Relaxed structures: CoNiP

In CoNiP, a fraction x of the P atoms was replaced by As. Every composition used one cell of 12 atoms with 4 of these sites, and the atoms and the lattice relaxed.

CoNiP (P4/nmm), relaxed in vdW-DF2 (VASP):
{"group": "P4/nmm", "origin": 2, "cell": {"a": 3.598, "c": 5.674}, "sites": [["Co", "2a", 0.25, 0.75, 0], ["Ni", "2c", 0.25, 0.25, 0.6283], ["P", "2c", 0.25, 0.25, 0.2421]]}

CoNiP (P4/nmm), relaxed in HSE03 (our DFT code):
{"group": "P4/nmm", "origin": 2, "cell": {"a": 3.43, "c": 5.511}, "sites": [["Co", "2a", 0.25, 0.75, 0], ["Ni", "2c", 0.25, 0.25, 0.626], ["P", "2c", 0.25, 0.25, 0.2414]]}

Co4Ni4AsP3 (I4mm), relaxed in PBEsol (our DFT code):
{"group": "I4mm", "cell": {"a": 4.891, "c": 11.155}, "sites": [["As", "2a", 0, 0, 0.1209], ["Co", "8c", 0.248, 0.248, 0.7533], ["Ni", "2a", 0, 0, 0.4354], ["Ni", "2a", 0, 0, 0.923], ["Ni", "4b", 0, 0.5, 0.0658], ["P", "2a", 0, 0, 0.6286], ["P", "4b", 0, 0.5, 0.3737]]}

Co4Ni4AsP3 (I4mm), relaxed in vdW-DF2 (VASP):
{"group": "I4mm", "cell": {"a": 5.139, "c": 11.502}, "sites": [["As", "2a", 0, 0, 0.1224], ["Co", "8c", 0.2473, 0.2473, 0.754], ["Ni", "2a", 0, 0, 0.439], ["Ni", "2a", 0, 0, 0.9232], ["Ni", "4b", 0, 0.5, 0.0627], ["P", "2a", 0, 0, 0.6317], ["P", "4b", 0, 0.5, 0.3712]]}

Co4Ni4AsP3 (I4mm), relaxed in r2SCAN+rVV10 (our DFT code):
{"group": "I4mm", "cell": {"a": 4.902, "c": 11.149}, "sites": [["As", "2a", 0, 0, 0.1214], ["Co", "8c", 0.2479, 0.2479, 0.7533], ["Ni", "2a", 0, 0, 0.4361], ["Ni", "2a", 0, 0, 0.9234], ["Ni", "4b", 0, 0.5, 0.0651], ["P", "2a", 0, 0, 0.6292], ["P", "4b", 0, 0.5, 0.3732]]}

Co4Ni4AsP3 (I4mm), relaxed in HSE06 (our DFT code):
{"group": "I4mm", "cell": {"a": 4.884, "c": 11.158}, "sites": [["As", "2a", 0, 0, 0.1239], ["Co", "8c", 0.2479, 0.2479, 0.7535], ["Ni", "2a", 0, 0, 0.4398], ["Ni", "2a", 0, 0, 0.9269], ["Ni", "4b", 0, 0.5, 0.0612], ["P", "2a", 0, 0, 0.632], ["P", "4b", 0, 0.5, 0.3706]]}

Co2Ni2AsP (Imma), relaxed in PBEsol (our DFT code):
{"group": "Imma", "cell": {"a": 4.923, "b": 4.948, "c": 11.255}, "sites": [["As", "4e", 0, 0.25, 0.38], ["Co", "8g", 0.25, 0.0044, 0.75], ["Ni", "4e", 0, 0.25, 0.0635], ["Ni", "4e", 0, 0.25, 0.5778], ["P", "4e", 0, 0.25, 0.8714]]}

Co2Ni2AsP (Imma), relaxed in vdW-DF2 (VASP):
{"group": "Imma", "cell": {"a": 5.168, "b": 5.22, "c": 11.62}, "sites": [["As", "4e", 0, 0.25, 0.6213], ["Co", "8g", 0.25, 0.0062, 0.25], ["Ni", "4e", 0, 0.25, 0.422], ["Ni", "4e", 0, 0.25, 0.9407], ["P", "4e", 0, 0.25, 0.1316]]}

Co2Ni2AsP (Imma), relaxed in r2SCAN+rVV10 (our DFT code):
{"group": "Imma", "cell": {"a": 4.932, "b": 4.961, "c": 11.251}, "sites": [["As", "4e", 0, 0.25, 0.3795], ["Co", "8g", 0.25, 0.0047, 0.75], ["Ni", "4e", 0, 0.25, 0.0628], ["Ni", "4e", 0, 0.25, 0.5774], ["P", "4e", 0, 0.25, 0.8709]]}

Co2Ni2AsP (Imma), relaxed in HSE03 (our DFT code):
{"group": "Imma", "cell": {"a": 4.911, "b": 4.951, "c": 11.283}, "sites": [["As", "4e", 0, 0.25, 0.1228], ["Co", "8g", 0.25, 0.0049, 0.75], ["Ni", "4e", 0, 0.25, 0.4409], ["Ni", "4e", 0, 0.25, 0.926], ["P", "4e", 0, 0.25, 0.6317]]}

Co2Ni2AsP (Imma), relaxed in HSE06 (our DFT code):
{"group": "Imma", "cell": {"a": 4.9, "b": 4.95, "c": 11.276}, "sites": [["As", "4e", 0, 0.25, 0.8769], ["Co", "8g", 0.25, 0.0049, 0.25], ["Ni", "4e", 0, 0.25, 0.0735], ["Ni", "4e", 0, 0.25, 0.5587], ["P", "4e", 0, 0.25, 0.3681]]}

Co4Ni4As3P (I4mm), relaxed in PBEsol (our DFT code):
{"group": "I4mm", "cell": {"a": 4.974, "c": 11.364}, "sites": [["As", "2a", 0, 0, 0.3811], ["As", "4b", 0, 0.5, 0.1221], ["Co", "8c", 0.2476, 0.2476, 0.7536], ["Ni", "2a", 0, 0, 0.0622], ["Ni", "2a", 0, 0, 0.5785], ["Ni", "4b", 0, 0.5, 0.4241], ["P", "2a", 0, 0, 0.8716]]}

Co4Ni4As3P (I4mm), relaxed in vdW-DF2 (VASP):
{"group": "I4mm", "cell": {"a": 5.241, "c": 11.744}, "sites": [["As", "2a", 0, 0, 0.3802], ["As", "4b", 0, 0.5, 0.1237], ["Co", "8c", 0.2466, 0.2466, 0.7545], ["Ni", "2a", 0, 0, 0.0579], ["Ni", "2a", 0, 0, 0.5793], ["Ni", "4b", 0, 0.5, 0.4241], ["P", "2a", 0, 0, 0.8689]]}

Co4Ni4As3P (I4mm), relaxed in r2SCAN+rVV10 (our DFT code):
{"group": "I4mm", "cell": {"a": 4.985, "c": 11.362}, "sites": [["As", "2a", 0, 0, 0.3805], ["As", "4b", 0, 0.5, 0.1226], ["Co", "8c", 0.2474, 0.2474, 0.7536], ["Ni", "2a", 0, 0, 0.0614], ["Ni", "2a", 0, 0, 0.578], ["Ni", "4b", 0, 0.5, 0.4245], ["P", "2a", 0, 0, 0.8712]]}

Co4Ni4As3P (I4mm), relaxed in HSE06 (our DFT code):
{"group": "I4mm", "cell": {"a": 4.96, "c": 11.4}, "sites": [["As", "2a", 0, 0, 0.3778], ["As", "4b", 0, 0.5, 0.1255], ["Co", "8c", 0.2474, 0.2474, 0.7538], ["Ni", "2a", 0, 0, 0.0571], ["Ni", "2a", 0, 0, 0.5735], ["Ni", "4b", 0, 0.5, 0.4285], ["P", "2a", 0, 0, 0.8685]]}

CoNiAs (P4/nmm), relaxed in vdW-DF2 (VASP):
{"group": "P4/nmm", "origin": 2, "cell": {"a": 3.745, "c": 5.903}, "sites": [["As", "2c", 0.25, 0.25, 0.2562], ["Co", "2a", 0.25, 0.75, 0], ["Ni", "2c", 0.25, 0.25, 0.6565]]}

CoNiAs (P4/nmm), relaxed in r2SCAN+rVV10 (our DFT code):
{"group": "P4/nmm", "origin": 2, "cell": {"a": 3.556, "c": 5.717}, "sites": [["As", "2c", 0.25, 0.25, 0.2569], ["Co", "2a", 0.25, 0.75, 0], ["Ni", "2c", 0.25, 0.25, 0.653]]}

CoNiAs (P4/nmm), relaxed in HSE03 (our DFT code):
{"group": "P4/nmm", "origin": 2, "cell": {"a": 3.539, "c": 5.753}, "sites": [["As", "2c", 0.25, 0.25, 0.251], ["Co", "2a", 0.25, 0.75, 0], ["Ni", "2c", 0.25, 0.25, 0.6434]]}

CoNiAs (P4/nmm), relaxed in HSE06 (our DFT code):
{"group": "P4/nmm", "origin": 2, "cell": {"a": 3.535, "c": 5.749}, "sites": [["As", "2c", 0.25, 0.25, 0.2505], ["Co", "2a", 0.25, 0.75, 0], ["Ni", "2c", 0.25, 0.25, 0.6428]]}
